Relaxed structures: V2O5

Biaxial strain was applied to V2O5 in the (100) plane. Positive strain is tensile. The atoms and the rest of the lattice relaxed, so that the only stress is the imposed one.

V2O5 (P-1), relaxed in PBE+D3(BJ) (VASP):
{"group": "P-1", "cell": {"a": 4.32, "b": 6.579, "c": 6.693, "alpha": 75.33, "beta": 89.79, "gamma": 89.02}, "sites": [["O", "2i", 0.0212, 0.2286, 0.7099], ["O", "2i", 0.0269, 0.3111, 0.1821], ["O", "2i", 0.4947, 0.0395, 0.2021], ["O", "2i", 0.4977, 0.3841, 0.8873], ["O", "2i", 0.4989, 0.3113, 0.446], ["V", "2i", 0.3923, 0.2261, 0.7076], ["V", "2i", 0.3965, 0.3097, 0.183]]}

V2O5 (P-1), +1% biaxial strain in the (100) plane, relaxed in PBE+D3(BJ) (VASP):
{"group": "P-1", "cell": {"a": 4.243, "b": 6.645, "c": 6.759, "alpha": 75.33, "beta": 89.86, "gamma": 89.01}, "sites": [["O", "2i", 0.0204, 0.2298, 0.7102], ["O", "2i", 0.025, 0.312, 0.1813], ["O", "2i", 0.4953, 0.0398, 0.203], ["O", "2i", 0.4993, 0.384, 0.8874], ["O", "2i", 0.4994, 0.31, 0.4462], ["V", "2i", 0.3987, 0.2258, 0.7078], ["V", "2i", 0.4016, 0.3097, 0.1836]]}

V2O5 (P-1), +2% biaxial strain in the (100) plane, relaxed in PBE+D3(BJ) (VASP):
{"group": "P-1", "cell": {"a": 4.178, "b": 6.711, "c": 6.826, "alpha": 75.33, "beta": 89.91, "gamma": 89.01}, "sites": [["O", "2i", 0.02, 0.2302, 0.7107], ["O", "2i", 0.024, 0.3132, 0.1807], ["O", "2i", 0.4957, 0.0403, 0.2038], ["O", "2i", 0.4997, 0.6161, 0.1127], ["O", "2i", 0.4999, 0.3082, 0.4467], ["V", "2i", 0.4046, 0.225, 0.7082], ["V", "2i", 0.4068, 0.3098, 0.1843]]}

V2O5 (P-1), +3% biaxial strain in the (100) plane, relaxed in PBE+D3(BJ) (VASP):
{"group": "P-1", "cell": {"a": 4.121, "b": 6.777, "c": 6.893, "alpha": 75.33, "beta": 89.98, "gamma": 88.99}, "sites": [["O", "2i", 0.0197, 0.2302, 0.7112], ["O", "2i", 0.0231, 0.3145, 0.1803], ["O", "2i", 0.4958, 0.0409, 0.2046], ["O", "2i", 0.4989, 0.6161, 0.1131], ["O", "2i", 0.4999, 0.694, 0.5527], ["V", "2i", 0.41, 0.2239, 0.7087], ["V", "2i", 0.4116, 0.31, 0.1854]]}

V2O5 (P-1), +3% biaxial strain in the (100) plane, other dimensions held, relaxed in PBE+D3(BJ) (VASP):
{"group": "P-1", "cell": {"a": 4.322, "b": 6.777, "c": 6.893, "alpha": 75.33, "beta": 89.78, "gamma": 88.98}, "sites": [["O", "2i", 0.0336, 0.2265, 0.7121], ["O", "2i", 0.0399, 0.3146, 0.1823], ["O", "2i", 0.4956, 0.042, 0.2049], ["O", "2i", 0.4988, 0.3047, 0.4488], ["O", "2i", 0.4989, 0.3838, 0.8858], ["V", "2i", 0.4047, 0.2225, 0.7091], ["V", "2i", 0.4094, 0.3104, 0.1858]]}
